Monoclinic Fe5Pt4Pd from first principles

The starting structure is that of FePt (P4/mmm), with 1/5 of the Pt replaced by Pd in one ordered arrangement.

Structure relaxed by PBEsol in a DFT program. Also run on that structure: the hybrid HSE06. Relaxed separately: the machine-learned potential PET-OMat-S and r2SCAN.

Computing times, on virtual CPUs of a shared AMD EPYC server
Method | k-points | One run
PBEsol | 7×11×3 | 2 min on 1 CPU
r2SCAN | 7×11×3 | 55 s on 2 CPUs
HSE06 | 7×10×3 | 97 s on 12 CPUs
HSE12s | 7×10×3 | 2.9 min on 12 CPUs
PET-OMat-S | n/a | under 1 s on 1 CPU
PBEsol+DMFT (w2dynamics) | 14×8×4 | not given
One run is the wall time to compute the 10-atom cell from scratch, at fixed geometry with those k-points, plus any analysis of its bands, orbitals and charges, which differs between methods. DMFT's k-points and times are for primitive cells, which can have fewer atoms, and one run covers its bands and all the iterations of its loop.

HSE06 tends to make a metal's bands too wide and its moments too large, so a GGA is often nearer to measurement. The density of states is a broadened average over interpolated bands, and can be 20% or more from the value at the Fermi level itself. Bulk Fe5Pt4Pd was computed with parallel spins. At its relaxed geometry under PBEsol, the lower of two antiparallel starts ends about 20 meV per magnetic atom higher, and no other order was tried.

Property | PBEsol | HSE06 | PET-OMat-S | r2SCAN
Formation energy (eV/atom) | −0.171 | n/a | −0.200 | −0.301
Spin moment per atom (μB) | 1.60 | 1.81 | n/a | 1.77
Volume per atom (Å³) | 13.37 | n/a | 12.97 | 13.87
Bulk modulus (GPa) | 227 | n/a | 214 | 208
Density of states at E_F (states/eV per atom) | 0.63 | 0.40 | n/a | 0.62
Shear modulus (GPa) | 108 | n/a | 137 | 83
Debye temperature from elasticity (K) | 382 | n/a | 426 | 339
Highest phonon at Γ (cm⁻¹) | 258 | n/a | 278 | 252

It has no band gap in PBEsol, and the states at the Fermi level are mainly Fe d. It has none in HSE06 or HSE12s either. Dynamical mean-field theory (PBEsol+DMFT in w2dynamics; U = 6.6 eV and J = 0.82 eV on Fe d; U = 5.1 eV and J = 0.7 eV on Pd d) describes the paramagnet at 600 K. Such results depend on U and J. The paramagnet is a bad metal, in which d electrons of Fe scatter too strongly to form quasiparticles, so it has no mass enhancement. It has unscreened d moments of up to 2.6 μB.

At 0 K, PBEsol finds no imaginary vibration at the zone centre.

The crystal is monoclinic (P2/m). Its primitive cell in extended XYZ format, in Å:
10
Lattice="4.5894 0 -0.0303 0 2.6764 0 -1.2747 0 10.8895" pbc="T T T"
Fe 2.449 0 6.524
Fe -0.575 0 8.699
Fe 2.295 0 -0.015
Fe 3.89 0 2.16
Fe 0.865 0 4.335
Pd 0 1.338 0
Pt 1.723 1.338 8.713
Pt 1.592 1.338 2.146
Pt 3.158 1.338 4.335
Pt 0.156 1.338 6.524